Computed properties of HgZnPb2Bi4 (I-4)

HgZnPb2Bi4 was modelled from HgZnSn2Sb4 (I-4) by replacing Sb by Bi, then replacing Sn by Pb.

r2SCAN: meta-GGA DFT, gave the structure
PBEsol: plane-wave DFT, relaxed for itself
SevenNet-l3i5: machine-learned potential, relaxed for itself
HSE12s: hybrid DFT, relaxed for itself

Computing times, on virtual CPUs of a shared Intel Xeon server
Method | k-points | One run
r2SCAN | 7×7×7 | 3.5 min on 2 CPUs
PBEsol | 7×7×7 | 2.8 min on 1 CPU
r2SCAN+SOC | 7×7×7 | 8.7 min on 4 CPUs
HSE06 | 6×6×6 | 2.3 min on 16 CPUs
HSE12s | 6×6×6 | 2.3 min on 16 CPUs
SevenNet-l3i5 | n/a | under 1 s on 1 CPU
One run is the wall time to compute the 8-atom cell from scratch, at fixed geometry with those k-points, plus any analysis of its bands, orbitals and charges, which differs between methods.

HSE12s tends to make a metal's bands too wide and its moments too large, so a GGA is often nearer to measurement. HSE12s is a refit of the screened hybrid HSE06, with more exact exchange of half the range. The density of states is a broadened average over interpolated bands, and can be 20% or more from the value at the Fermi level itself.

The crystal is tetragonal (I-4). Its primitive cell in POSCAR format:
HgZnPb2Bi4
1.0
0 6.7773 -4.7373
0 6.7773 4.7373
4.7373 -6.7773 0
Zn Pb Bi Hg
1 2 4 1
Direct
0.25 0.75 0.5
0.5 0.5 0
0.75 0.25 0.5
0.9059 0.3904 0.0377
0.6096 0.6473 0.5155
0.3527 0.8682 0.9623
0.1318 0.0941 0.4845
0 0 0

Formation energy (eV/atom): r2SCAN gives 0.126, PBEsol gives 0.203, SevenNet-l3i5 gives 0.127
Volume per atom (Å³): r2SCAN gives 38.02, PBEsol gives 37.25, SevenNet-l3i5 gives 39.41, HSE12s gives 37.95
Density of states at E_F (states/eV per atom): r2SCAN gives 0.20, PBEsol gives 0.24, HSE12s gives 0.13
Highest phonon at Γ (cm⁻¹): r2SCAN gives 157, PBEsol gives 161, SevenNet-l3i5 gives 129

It has no band gap in r2SCAN. It has none in HSE06 or HSE12s either.

At 0 K, r2SCAN finds no imaginary vibration at the zone centre, though PBEsol finds a vibration that is very soft or unstable. In r2SCAN it is unstable against its elements.